Relaxed structures: AuInSn

Films of AuInSn with (11-20) faces were cut to different thicknesses. Each has the bulk's composition, and bare surfaces. The in-plane lattice was held at the bulk's, and all atoms relaxed.

AuInSn (P3m1), relaxed in PBE (VASP):
{"group": "P3m1", "cell": {"a": 3.772, "c": 6.133}, "sites": [["Au", "1c", "2/3", "1/3", 0.3315], ["In", "1b", "1/3", "2/3", 0.6335], ["Sn", "1a", 0, 0, 0.035]]}

The (11-20) surface of AuInSn (P3m1), 3.7 Å film, relaxed in PBE (VASP):
6
Lattice="6.134 0 0 0 6.5328 0 0 0 14.8736" pbc="T T F"
Au 1.975 5.501 6.517
Sn 0.239 3.362 6.578
In 3.92 0.936 6.795
In 3.92 4.202 8.078
Sn 0.239 0.096 8.295
Au 1.975 2.235 8.357

The (11-20) surface of AuInSn (P3m1), 5.6 Å film, relaxed in PBE (VASP):
9
Lattice="6.134 0 0 0 6.5328 0 0 0 16.7472" pbc="T T F"
In 4.021 1.139 6.419
Sn 0.364 3.456 6.725
Au 2.059 5.687 6.742
Au 1.922 1.782 8.374
In 3.734 4.026 8.374
Sn 5.994 6.292 8.374
Sn 0.364 3.456 10.022
Au 2.059 5.687 10.005
In 4.021 1.139 10.328

The (11-20) surface of AuInSn (P3m1), 7.5 Å film, relaxed in PBE (VASP):
12
Lattice="6.134 0 0 0 6.5328 0 0 0 18.6208" pbc="T T F"
Au 2.039 5.423 6.54
In 3.866 0.984 6.636
Sn 0.19 3.377 6.852
Sn 0.199 0.092 8.289
In 3.909 4.281 8.353
Au 2.064 2.174 8.502
Au 2.064 5.441 10.119
In 3.909 1.014 10.268
Sn 0.199 3.359 10.331
Sn 0.19 0.111 11.769
In 3.866 4.251 11.985
Au 2.039 2.157 12.081

The (11-20) surface of AuInSn (P3m1), 9.4 Å film, relaxed in PBE (VASP):
15
Lattice="6.134 0 0 0 6.5328 0 0 0 20.4943" pbc="T T F"
Au 2.015 5.538 6.44
Sn 0.27 3.374 6.747
In 3.89 1.068 6.805
In 3.881 4.354 8.199
Sn 0.335 0.028 8.459
Au 2.023 2.268 8.619
In 3.88 0.813 10.247
Sn 6.051 3.241 10.247
Au 2.048 5.151 10.247
Au 2.023 2.268 11.876
Sn 0.335 0.028 12.036
In 3.881 4.354 12.296
In 3.89 1.068 13.69
Sn 0.27 3.374 13.748
Au 2.015 5.538 14.054
